Relaxed structures: Al2O3

In Al2O3, one O atom in 24 was replaced by N or F. All runs used one cell of 40 atoms, in which the atoms and the lattice relaxed.

N substituting for O in Al2O3 (R-3c), 1 in 24, spin-polarized, relaxed in PBEsol (VASP):
{"group": "C2", "cell": {"a": 10.34, "b": 9.591, "c": 6.988, "beta": 95.65}, "sites": [["Al", "4c", 0.1009, 0.7498, 0.3971], ["Al", "4c", 0.1019, 0.2497, 0.8955], ["Al", "4c", 0.1028, 0.7502, 0.8992], ["Al", "4c", 0.1048, 0.248, 0.4052], ["Al", "4c", 0.1473, 0.9974, 0.6027], ["Al", "4c", 0.1474, 0.0002, 0.1009], ["Al", "4c", 0.1474, 0.5, 0.1021], ["Al", "4c", 0.1508, 0.5029, 0.6018], ["N", "2b", 0, 0.4062, 0.5], ["O", "2a", 0, 0.0983, 0], ["O", "2a", 0, 0.5972, 0], ["O", "2b", 0, 0.9027, 0.5], ["O", "4c", 0.0747, 0.3276, 0.1583], ["O", "4c", 0.0762, 0.8269, 0.1522], ["O", "4c", 0.077, 0.1697, 0.6538], ["O", "4c", 0.0771, 0.6753, 0.6538], ["O", "4c", 0.1736, 0.076, 0.3469], ["O", "4c", 0.1737, 0.4234, 0.8483], ["O", "4c", 0.174, 0.9233, 0.8484], ["O", "4c", 0.1746, 0.5775, 0.3461], ["O", "4c", 0.2469, 0.8464, 0.4997], ["O", "4c", 0.2493, 0.1534, 0.0005]]}

F substituting for O in Al2O3 (R-3c), 1 in 24, relaxed in PBEsol (VASP):
{"group": "C2", "cell": {"a": 10.38, "b": 9.66, "c": 7.04, "beta": 95.54}, "sites": [["Al", "4c", 0.1024, 0.7503, 0.3968], ["Al", "4c", 0.1026, 0.7485, 0.899], ["Al", "4c", 0.103, 0.2509, 0.897], ["Al", "4c", 0.1082, 0.2421, 0.3928], ["Al", "4c", 0.1452, 0.9987, 0.6063], ["Al", "4c", 0.1459, 0.998, 0.0959], ["Al", "4c", 0.147, 0.5003, 0.1034], ["Al", "4c", 0.1582, 0.5058, 0.608], ["F", "2b", 0, 0.4174, 0.5], ["O", "2a", 0, 0.0981, 0], ["O", "2a", 0, 0.5969, 0], ["O", "2b", 0, 0.9019, 0.5], ["O", "4c", 0.0749, 0.1771, 0.6491], ["O", "4c", 0.0759, 0.3269, 0.1552], ["O", "4c", 0.0761, 0.8254, 0.1519], ["O", "4c", 0.078, 0.6739, 0.6527], ["O", "4c", 0.1713, 0.072, 0.3437], ["O", "4c", 0.1732, 0.9226, 0.8479], ["O", "4c", 0.1739, 0.424, 0.8483], ["O", "4c", 0.1754, 0.5768, 0.3497], ["O", "4c", 0.2482, 0.3475, 0.4996], ["O", "4c", 0.2494, 0.1521, 0.9991]]}
